Relaxed structures: AgInS2

In AgInS2, every Ag atom was replaced by K or Cu. Each began in the structure of AgInS2, and the atoms and the lattice relaxed within its symmetry.

AgInS2 (R-3m), unstable to distortion according to a learned potential, relaxed in PBE (CP2K):
{"group": "R-3m", "cell": {"a": 3.826, "c": 19.426}, "sites": [["Ag", "3b", 0, 0, 0.5], ["In", "3a", 0, 0, 0], ["S", "6c", 0, 0, 0.2553]]}

CuInS2 (R-3m), unstable to distortion according to a learned potential, relaxed in PBEsol (VASP):
{"group": "R-3m", "cell": {"a": 3.665, "c": 17.647}, "sites": [["Cu", "3b", 0, 0, 0.5], ["In", "3a", 0, 0, 0], ["S", "6c", 0, 0, 0.2422]]}

CuInS2 (R-3m), unstable to distortion according to a learned potential, relaxed in PBE (CP2K):
{"group": "R-3m", "cell": {"a": 3.741, "c": 18.011}, "sites": [["Cu", "3b", 0, 0, 0.5], ["In", "3a", 0, 0, 0], ["S", "6c", 0, 0, 0.2436]]}

KInS2 (R-3m), held on the lattice of AgInS2, relaxed in r2SCAN (VASP):
{"group": "R-3m", "cell": {"a": 3.788, "c": 19.261}, "sites": [["In", "3a", 0, 0, 0], ["K", "3b", 0, 0, 0.5], ["S", "6c", 0, 0, 0.2629]]}

KInS2 (R-3m), held on the lattice of AgInS2, relaxed in PBEsol (VASP):
{"group": "R-3m", "cell": {"a": 3.761, "c": 18.753}, "sites": [["In", "3a", 0, 0, 0], ["K", "3b", 0, 0, 0.5], ["S", "6c", 0, 0, 0.2619]]}

KInS2 (R-3m), held on the lattice of AgInS2, relaxed in PBE (CP2K):
{"group": "R-3m", "cell": {"a": 3.826, "c": 19.425}, "sites": [["In", "3a", 0, 0, 0], ["K", "3b", 0, 0, 0.5], ["S", "6c", 0, 0, 0.263]]}
